Relaxed structures: SnGe3

Films of SnGe3 were cut with (010) or (110) faces. Hydrogen caps every broken bond. The in-plane lattice was held at the bulk's, and all atoms relaxed.

SnGe3 (Imm2), relaxed in r2SCAN (our DFT code):
{"group": "Imm2", "cell": {"a": 4.164, "b": 13.731, "c": 7.213}, "sites": [["Ge", "4d", 0, 0.152, 0.3223], ["Ge", "4d", 0, 0.3323, 0.3449], ["Ge", "4d", 0, 0.4064, 0.6606], ["Sn", "4d", 0, 0.1005, 0.6722]]}

SnGe3 (Imm2), relaxed in PBEsol (our DFT code):
{"group": "Imm2", "cell": {"a": 4.162, "b": 13.686, "c": 7.199}, "sites": [["Ge", "4d", 0, 0.1508, 0.678], ["Ge", "4d", 0, 0.3314, 0.6549], ["Ge", "4d", 0, 0.4065, 0.3401], ["Sn", "4d", 0, 0.1006, 0.327]]}

SnGe3 (Imm2), relaxed in LDA (CP2K):
{"group": "Imm2", "cell": {"a": 4.096, "b": 13.489, "c": 7.087}, "sites": [["Ge", "4d", 0, 0.0935, 0.6609], ["Ge", "4d", 0, 0.1673, 0.3444], ["Ge", "4d", 0, 0.348, 0.3225], ["Sn", "4d", 0, 0.3999, 0.6721]]}

The (010) surface of SnGe3 (Imm2), 13.7 Å film, hydrogen-capped, relaxed in r2SCAN (our DFT code):
20
Lattice="4.1639 0 0 0 7.2137 0 0 0 27.4328" pbc="T T F"
H 2.082 5.871 6.41
H 0 2.535 6.806
Sn 2.082 5.979 8.13
Ge 0 2.442 8.347
Ge 2.082 1.244 8.999
Ge 0 4.772 9.129
Ge 2.082 1.094 11.459
Ge 0 4.911 11.601
Sn 0 2.385 12.335
Ge 2.082 6.04 12.443
Ge 2.082 6.04 14.989
Sn 0 2.385 15.098
Ge 0 4.911 15.832
Ge 2.082 1.094 15.974
Ge 0 4.772 18.304
Ge 2.082 1.244 18.433
Ge 0 2.442 19.086
Sn 2.082 5.979 19.303
H 0 2.535 20.627
H 2.082 5.871 21.022

The (010) surface of SnGe3 (Imm2), 13.7 Å film, hydrogen-capped, relaxed in PBEsol (our DFT code):
20
Lattice="4.1616 0 0 0 7.1994 0 0 0 27.4328" pbc="T T F"
H 2.081 5.841 6.421
H 0 2.546 6.812
Sn 2.081 5.963 8.147
Ge 0 2.438 8.366
Ge 2.081 1.241 9.001
Ge 0 4.765 9.151
Ge 2.081 1.091 11.458
Ge 0 4.906 11.617
Sn 0 2.378 12.338
Ge 2.081 6.031 12.45
Ge 2.081 6.031 14.982
Sn 0 2.378 15.095
Ge 0 4.906 15.816
Ge 2.081 1.091 15.975
Ge 0 4.765 18.282
Ge 2.081 1.241 18.432
Ge 0 2.438 19.067
Sn 2.081 5.963 19.286
H 0 2.546 20.62
H 2.081 5.841 21.011

The (010) surface of SnGe3 (Imm2), 13.7 Å film, hydrogen-capped, relaxed in LDA (CP2K):
20
Lattice="4.0965 0 0 0 7.0862 0 0 0 27.4328" pbc="T T F"
H 2.048 5.76 6.542
H 0 2.495 6.907
Sn 2.048 5.873 8.233
Ge 0 2.398 8.429
Ge 2.048 1.224 9.079
Ge 0 4.689 9.209
Ge 2.048 1.08 11.502
Ge 0 4.823 11.642
Sn 0 2.342 12.365
Ge 2.048 5.933 12.467
Ge 2.048 5.933 14.965
Sn 0 2.342 15.068
Ge 0 4.823 15.791
Ge 2.048 1.08 15.931
Ge 0 4.689 18.224
Ge 2.048 1.224 18.354
Ge 0 2.398 19.003
Sn 2.048 5.873 19.199
H 0 2.495 20.525
H 2.048 5.76 20.891

The (110) surface of SnGe3 (Imm2), 11.9 Å film, hydrogen-capped, relaxed in r2SCAN (our DFT code):
34
Lattice="8.0296 0.0031 0 -3.2428 6.4437 0 0 0 26.4988" pbc="T T F"
H 3.805 3.919 6.45
H -1.877 5.354 6.724
H 5.99 1.28 6.772
Sn 4.684 4.953 7.505
H 0.008 6.047 7.477
H 1.452 2.616 7.757
Ge 6.323 0.492 8.055
Ge 0.981 5.774 8.632
Ge 1.041 3.336 9.06
Ge 6.925 2.191 9.75
Ge 5.036 3.805 9.838
Ge 2.861 2.921 10.675
Sn 3.346 0.359 10.851
Sn -2.254 5.589 11.598
Ge 7.262 1.066 11.922
Ge 1.964 6.315 12.624
Ge 2.168 3.843 12.881
Ge -0.041 2.731 13.618
Ge -1.905 4.368 13.875
Ge 3.94 3.433 14.576
Sn 4.434 0.88 14.901
Sn -1.189 6.153 15.648
Ge 0.286 1.625 15.823
Ge 6.31 0.408 16.661
Ge 3.238 4.374 16.749
Ge 1.037 3.334 17.439
Ge -0.885 4.835 17.866
Ge 4.962 3.844 18.444
H 1.371 2.575 18.741
Sn 5.598 1.375 18.994
H -0.525 5.78 19.021
H 4.527 4.581 19.727
H 4.398 0.436 19.774
H 6.952 1.465 20.049

The (110) surface of SnGe3 (Imm2), 11.9 Å film, hydrogen-capped, relaxed in PBEsol (our DFT code):
34
Lattice="8.007 -0.0003 0 -3.2364 6.4309 0 0 0 26.4988" pbc="T T F"
H 3.844 3.913 6.425
H 5.965 1.279 6.759
H -1.823 5.4 6.811
Sn 4.679 4.952 7.522
H -0.052 6.009 7.477
H 1.45 2.596 7.753
Ge 6.289 0.483 8.055
Ge 0.957 5.753 8.629
Ge 1.025 3.322 9.065
Ge 6.892 2.177 9.751
Ge 5.007 3.789 9.844
Ge 2.838 2.908 10.683
Sn 3.337 0.352 10.852
Sn -2.251 5.57 11.6
Ge 7.245 1.06 11.922
Ge 1.958 6.298 12.623
Ge 2.157 3.832 12.884
Ge -0.039 2.727 13.614
Ge -1.901 4.356 13.876
Ge 3.926 3.419 14.577
Sn 4.428 0.872 14.898
Sn -1.183 6.137 15.646
Ge 0.297 1.629 15.815
Ge 6.304 0.412 16.654
Ge 3.239 4.369 16.747
Ge 1.045 3.332 17.434
Ge -0.867 4.836 17.87
Ge 4.959 3.843 18.443
H 1.375 2.558 18.746
Sn 5.565 1.368 18.976
H -0.472 5.798 19.022
H 4.31 0.427 19.688
H 4.513 4.578 19.74
H 6.898 1.42 20.073

The (110) surface of SnGe3 (Imm2), 11.9 Å film, hydrogen-capped, relaxed in LDA (CP2K):
34
Lattice="7.8892 0.0038 0 -3.1855 6.3299 0 0 0 26.4988" pbc="T T F"
H 3.902 3.884 6.521
H 5.873 1.268 6.866
H -1.747 5.408 7.018
Sn 4.649 4.914 7.636
H -0.048 5.91 7.571
H 1.45 2.551 7.831
Ge 6.193 0.485 8.135
Ge 0.949 5.66 8.7
Ge 1.03 3.262 9.116
Ge 6.805 2.149 9.804
Ge 4.952 3.743 9.909
Ge 2.811 2.859 10.717
Sn 3.282 0.341 10.883
Sn -2.207 5.49 11.638
Ge 7.137 1.044 11.943
Ge 1.925 6.197 12.624
Ge 2.132 3.767 12.886
Ge -0.034 2.677 13.613
Ge -1.863 4.291 13.875
Ge 3.874 3.368 14.556
Sn 4.352 0.858 14.861
Sn -1.153 6.042 15.616
Ge 0.29 1.59 15.782
Ge 6.194 0.401 16.59
Ge 3.185 4.293 16.695
Ge 1.028 3.26 17.383
Ge -0.85 4.755 17.798
Ge 4.885 3.793 18.364
H 1.348 2.5 18.668
Sn 5.434 1.342 18.863
H -0.457 5.704 18.928
H 4.144 0.44 19.481
H 4.447 4.516 19.632
H 6.706 1.329 19.978
